Crystal record: LuEuAu2In (P42/mnm)

The starting structure is that of Lu2Au2In (P42/mnm), with the Lu on one of its sites replaced by Eu.

VASP relaxed the atoms and the lattice in PBE+U, with PBE PAW potentials (In_d, Eu, Lu_3, Au), a 520 eV cutoff, Gaussian smearing of 0.1 eV, U = 6 eV on Eu f and 3×3×4 k-points along the computed cell's own vectors. The spins are collinear and spin–orbit coupling is left out, so no moment has an orbital part. An atom's moment is the part within a sphere round it, so the atoms' moments needn't add up to the cell's. In a test, a search of spin orders like the one below ended with antiparallel spins for three in four known antiferromagnets, and with parallel ones for seven in eight ferromagnets.

Computing times, on virtual CPUs of a shared Intel Xeon server
Method | k-points | Work | Runs | Total CPU time
PBE+U (VASP) | 3×3×4 | 1 cell of 20 atoms, relaxed | 5 | 57 h
A total includes any relaxation, mostly from another method's geometry, and further runs for band edges, spin states, other properties or references, whose cells and meshes can differ.

The PBE+U formation energy is against the pure elements, each relaxed by the same method, and has no fitted corrections. In a test on known compounds, such values lay typically 0.05 eV per atom from measured enthalpies, and over 0.18 in one case of ten. It doesn't show whether the crystal is stable against other compounds.

Property | Method and value
Net spin moment of the 20-atom cell | PBE+U gives 28.78 μB
Formation energy | PBE+U gives −0.700 eV/atom
Volume | PBE+U gives 24.64 Å³ per atom

In PBE+U the state given has parallel spins, and no gap or one of under 0.1 eV. Its spins started with sizes of 7 μB on Eu. The crystal was first relaxed from a start with parallel spins, and two other patterns of signs were then tried at that geometry. The first state is the one given. The nearest other had antiparallel spins that cancel, and lay 6 meV per atom of Eu above it. So small a difference leaves the true order open. The relaxation kept the symmetry of the atoms and their starting spins. Any distortions of under 0.02 Å were then averaged out.

The crystal is tetragonal (P42/mnm). Its 20-atom cell in POSCAR format:
LuEuAu2In
1.0
8.0507 0 0
0 8.0507 0
0 0 7.6041
In Eu Lu Au
4 4 4 8
Direct
0.5 0 0.25
0 0.5 0.75
0.5 0 0.75
0 0.5 0.25
0.8406 0.1594 0.5
0.1594 0.8406 0.5
0.3406 0.3406 0
0.6594 0.6594 0
0.6801 0.6801 0.5
0.3199 0.3199 0.5
0.1801 0.8199 0
0.8199 0.1801 0
0.6283 0.3717 0.2766
0.3717 0.6283 0.2766
0.1283 0.1283 0.7766
0.8717 0.8717 0.7766
0.3717 0.6283 0.7234
0.6283 0.3717 0.7234
0.8717 0.8717 0.2234
0.1283 0.1283 0.2234

Spin moments in μB, in the same order of atoms:
PBE+U: 0.00 0.00 0.00 0.00 6.74 6.74 6.74 6.74 0.02 0.02 0.02 0.02 0.00 0.00 0.00 0.00 0.00 0.00 0.00 0.00